Relaxed structures: CaGa3Al

In CaGa3Al at 2 GPa, every Ga atom was replaced by Zn, Cd or In. Each began in the structure of CaGa3Al, and the atoms and the lattice relaxed at 2 GPa within its symmetry.

CaGa3Al (I4mm), at 2 GPa, relaxed in r2SCAN+D3(BJ)+SOC:
{"group": "I4mm", "cell": {"a": 4.266, "c": 10.563}, "sites": [["Al", "2a", 0, 0, 0.3776], ["Ca", "2a", 0, 0, 0.0006], ["Ga", "2a", 0, 0, 0.6083], ["Ga", "4b", 0, 0.5, 0.244]]}

CaZn3Al (I4mm), at 2 GPa, relaxed in r2SCAN:
{"group": "I4mm", "cell": {"a": 4.191, "c": 10.525}, "sites": [["Al", "2a", 0, 0, 0.3772], ["Ca", "2a", 0, 0, 0.999], ["Zn", "2a", 0, 0, 0.6122], ["Zn", "4b", 0, 0.5, 0.2431]]}

CaZn3Al (I4mm), at 2 GPa, relaxed in PBEsol:
{"group": "I4mm", "cell": {"a": 4.131, "c": 10.603}, "sites": [["Al", "2a", 0, 0, 0.379], ["Ca", "2a", 0, 0, 0.9994], ["Zn", "2a", 0, 0, 0.6109], ["Zn", "4b", 0, 0.5, 0.2426]]}

CaZn3Al (I4mm), at 2 GPa, relaxed in r2SCAN+D3(BJ)+SOC:
{"group": "I4mm", "cell": {"a": 4.149, "c": 10.508}, "sites": [["Al", "2a", 0, 0, 0.3779], ["Ca", "2a", 0, 0, 0.9991], ["Zn", "2a", 0, 0, 0.6115], ["Zn", "4b", 0, 0.5, 0.243]]}

CaCd3Al (I4mm), at 2 GPa, relaxed in r2SCAN:
{"group": "I4mm", "cell": {"a": 4.378, "c": 12.079}, "sites": [["Al", "2a", 0, 0, 0.3843], ["Ca", "2a", 0, 0, 0.9904], ["Cd", "2a", 0, 0, 0.5984], ["Cd", "4b", 0, 0.5, 0.2507]]}

CaCd3Al (I4mm), at 2 GPa, relaxed in PBEsol:
{"group": "I4mm", "cell": {"a": 4.311, "c": 12.089}, "sites": [["Al", "2a", 0, 0, 0.3855], ["Ca", "2a", 0, 0, 0.9905], ["Cd", "2a", 0, 0, 0.5979], ["Cd", "4b", 0, 0.5, 0.2503]]}

CaCd3Al (I4mm), at 2 GPa, relaxed in r2SCAN+D3(BJ)+SOC:
{"group": "I4mm", "cell": {"a": 4.333, "c": 12.047}, "sites": [["Al", "2a", 0, 0, 0.3849], ["Ca", "2a", 0, 0, 0.9906], ["Cd", "2a", 0, 0, 0.5979], ["Cd", "4b", 0, 0.5, 0.2505]]}

CaIn3Al (I4mm), at 2 GPa, relaxed in r2SCAN:
{"group": "I4mm", "cell": {"a": 4.657, "c": 11.619}, "sites": [["Al", "2a", 0, 0, 0.3786], ["Ca", "2a", 0, 0, 0.9944], ["In", "2a", 0, 0, 0.6005], ["In", "4b", 0, 0.5, 0.2505]]}

CaIn3Al (I4mm), at 2 GPa, relaxed in PBEsol:
{"group": "I4mm", "cell": {"a": 4.619, "c": 11.564}, "sites": [["Al", "2a", 0, 0, 0.3788], ["Ca", "2a", 0, 0, 0.9941], ["In", "2a", 0, 0, 0.6005], ["In", "4b", 0, 0.5, 0.2506]]}

CaIn3Al (I4mm), at 2 GPa, relaxed in r2SCAN+D3(BJ)+SOC:
{"group": "I4mm", "cell": {"a": 4.625, "c": 11.555}, "sites": [["Al", "2a", 0, 0, 0.3788], ["Ca", "2a", 0, 0, 0.9943], ["In", "2a", 0, 0, 0.6004], ["In", "4b", 0, 0.5, 0.2505]]}
